Computed properties of Sn2CGe (Pmm2)

This crystal was derived from Si2CGe (Pmm2; itself made from Si by substitution) by replacing Si by Sn.

PBE: plane-wave DFT (Quantum ESPRESSO), gave the structure
PET-OMAD-S: machine-learned potential, relaxed for itself
rev-vdW-DF2: plane-wave DFT (VASP), relaxed for itself

Computing times, on virtual CPUs of a shared server
Method | k-points | One run
PBE (Quantum ESPRESSO) | 9×9×6 | 80 s on 6 CPUs
rev-vdW-DF2 (VASP) | 9×9×6 | not given
r2SCAN (GPAW) | 9×9×6 | not given
PET-OMAD-S | n/a | under 1 s on 1 CPU
One run is the wall time to compute the 4-atom cell from scratch, at fixed geometry with those k-points, plus any analysis of its bands, orbitals and charges, which differs between methods.

The cell's proportions changed by 39% as it relaxed. A machine-learned potential finds that this structure, once disturbed, distorts and gains at least 42 meV per atom. The density of states is a broadened average over interpolated bands, and can be 20% or more from the value at the Fermi level itself. The formation energy's elemental references include diamond-cubic C. The Fermi velocity is from interpolated bands, which at times puts it 10 to 20% too low.

Orthorhombic, Pmm2 (No. 25), with a = 3.255 Å, b = 4.351 Å, c = 6.367 Å
C 1a (0, 0, 0.508)
Sn 1b (0, 1/2, 0.366), 1d (1/2, 1/2, 0.941)
Ge 1c (1/2, 0, 0.686)

Formation energy (eV/atom): PBE gives 0.610, PET-OMAD-S gives 0.584, rev-vdW-DF2 gives 0.607
Volume per atom (Å³): PBE gives 22.54, PET-OMAD-S gives 21.67, rev-vdW-DF2 gives 21.93
Density of states at E_F (states/eV per atom): PBE gives 0.43, rev-vdW-DF2 gives 0.32
Mean Fermi velocity (10⁵ m/s): PBE gives 6.3, rev-vdW-DF2 gives 7.0

It has no band gap in PBE.

At 0 K, PET-OMAD-S finds almost no stiffness against one strain. In PBE it is unstable against its elements.